Computed properties of GaAlSb2 (C2/m)

The starting structure is that of GaSb (Immm), with half of the Ga replaced by Al in one ordered arrangement.

How was it computed?
The geometry is from PBE (420 eV cutoff) under symmetry constraints. Values from r2SCAN follow a separate relaxation.

Computing times, on virtual CPUs of a shared Intel Xeon (Granite Rapids) server
Method | k-points | One run
PBE | 12×12×5 | 2.1 min on 1 CPU
r2SCAN | 12×12×5 | 1.7 min on 1 CPU
One run is the wall time to compute the 4-atom cell from scratch, at fixed geometry with those k-points, plus any analysis of its bands, orbitals and charges, which differs between methods.

The density of states is a broadened average over interpolated bands, and can be 20% or more from the value at the Fermi level itself. The Fermi velocity is from interpolated bands, which at times puts it 10 to 20% too low.

What does the calculation predict?
Property | Method and value
Formation energy (eV/atom) | PBE gives 0.031
Volume per atom (Å³) | PBE gives 23.87, r2SCAN gives 23.27
Bulk modulus (GPa) | PBE gives 51
Density of states at E_F (states/eV per atom) | PBE gives 0.35, r2SCAN gives 0.32
Shear modulus (GPa) | PBE gives 28
Debye temperature from elasticity (K) | PBE gives 252
Highest phonon at Γ (cm⁻¹) | PBE gives 247, r2SCAN gives 254
Mean Fermi velocity (10⁵ m/s) | PBE gives 9.7, r2SCAN gives 10.6

It has no band gap in PBE. The machine-learned potential SevenNet-0 has no result, as it relaxes the crystal to another structure.

What is known of its stability?
At 0 K, PBE finds no imaginary vibration at the zone centre. In PBE it is unstable against its elements.

Where are the atoms?
The crystal is monoclinic (C2/m). Its primitive cell in extended XYZ format, in Å:
4
Lattice="3.8275 -1.63 -0.1018 3.8275 1.63 -0.1018 -0.8036 0 7.6743" pbc="T T T"
Al 0 0 0
Ga 3.426 0 3.735
Sb 1.323 0 5.81
Sb 5.529 0 1.661